Relaxed structures: YbIr2

In YbIr2, a fraction x of the Ir atoms was replaced by Pd. Every composition used one cell of 6 atoms with 4 of these sites, and the atoms and the lattice relaxed.

YbIr2 (Fd-3m), relaxed in PBEsol (ABINIT) (doubtful: two programs disagree under PBEsol):
{"group": "Fd-3m", "origin": 2, "cell": {"a": 7.478}, "sites": [["Ir", "16d", 0, 0, 0.5], ["Yb", "8a", 0.125, 0.125, 0.125]]}

YbIr2 (Fd-3m), relaxed in r2SCAN-L (VASP):
{"group": "Fd-3m", "origin": 2, "cell": {"a": 7.518}, "sites": [["Ir", "16d", 0, 0, 0.5], ["Yb", "8a", 0.125, 0.125, 0.125]]}

YbIr2 (Fd-3m), relaxed in SCAN (VASP):
{"group": "Fd-3m", "origin": 2, "cell": {"a": 7.347}, "sites": [["Ir", "16d", 0, 0, 0.5], ["Yb", "8a", 0.125, 0.125, 0.125]]}

Yb2PdIr3 (R-3m), relaxed in PBEsol (ABINIT) (doubtful: two programs disagree under PBEsol):
{"group": "R-3m", "cell": {"a": 5.287, "c": 13.043}, "sites": [["Ir", "9e", 0, 0.5, 0], ["Pd", "3b", 0, 0, 0.5], ["Yb", "6c", 0, 0, 0.1232]]}

Yb2PdIr3 (R-3m), relaxed in r2SCAN-L (VASP):
{"group": "R-3m", "cell": {"a": 5.292, "c": 13.219}, "sites": [["Ir", "9e", 0, 0.5, 0], ["Pd", "3b", 0, 0, 0.5], ["Yb", "6c", 0, 0, 0.1225]]}

YbPdIr (Imma), relaxed in PBEsol (ABINIT) (doubtful: two programs disagree under PBEsol):
{"group": "Imma", "cell": {"a": 5.232, "b": 5.301, "c": 7.636}, "sites": [["Ir", "4c", 0.25, 0.25, 0.25], ["Pd", "4a", 0, 0, 0], ["Yb", "4e", 0, 0.25, 0.621]]}

YbPdIr (Imma), relaxed in r2SCAN-L (VASP):
{"group": "Imma", "cell": {"a": 5.166, "b": 5.371, "c": 7.783}, "sites": [["Ir", "4c", 0.25, 0.25, 0.25], ["Pd", "4a", 0, 0, 0], ["Yb", "4e", 0, 0.25, 0.6197]]}

YbPdIr (Imma), relaxed in SCAN (VASP):
{"group": "Imma", "cell": {"a": 5.0, "b": 5.312, "c": 7.696}, "sites": [["Ir", "4d", 0.25, 0.25, 0.75], ["Pd", "4a", 0, 0, 0], ["Yb", "4e", 0, 0.25, 0.3808]]}

Yb2Pd3Ir (R-3m), relaxed in PBEsol (ABINIT) (doubtful: two programs disagree under PBEsol):
{"group": "R-3m", "cell": {"a": 5.313, "c": 13.138}, "sites": [["Ir", "3b", 0, 0, 0.5], ["Pd", "9e", 0, 0.5, 0], ["Yb", "6c", 0, 0, 0.127]]}

Yb2Pd3Ir (R-3m), relaxed in r2SCAN-L (VASP):
{"group": "R-3m", "cell": {"a": 5.348, "c": 13.177}, "sites": [["Ir", "3b", 0, 0, 0.5], ["Pd", "9e", 0, 0.5, 0], ["Yb", "6c", 0, 0, 0.1272]]}

YbPd2 (Fd-3m), unstable to distortion according to a learned potential, relaxed in PBEsol (ABINIT) (doubtful: two programs disagree under PBEsol):
{"group": "Fd-3m", "origin": 2, "cell": {"a": 7.578}, "sites": [["Pd", "16d", 0, 0, 0.5], ["Yb", "8a", 0.125, 0.125, 0.125]]}

YbPd2 (Fd-3m), unstable to distortion according to a learned potential, relaxed in r2SCAN-L (VASP):
{"group": "Fd-3m", "origin": 2, "cell": {"a": 7.624}, "sites": [["Pd", "16d", 0, 0, 0.5], ["Yb", "8a", 0.125, 0.125, 0.125]]}

YbPd2 (Fd-3m), unstable to distortion according to a learned potential, relaxed in SCAN (VASP):
{"group": "Fd-3m", "origin": 2, "cell": {"a": 7.506}, "sites": [["Pd", "16d", 0, 0, 0.5], ["Yb", "8a", 0.125, 0.125, 0.125]]}
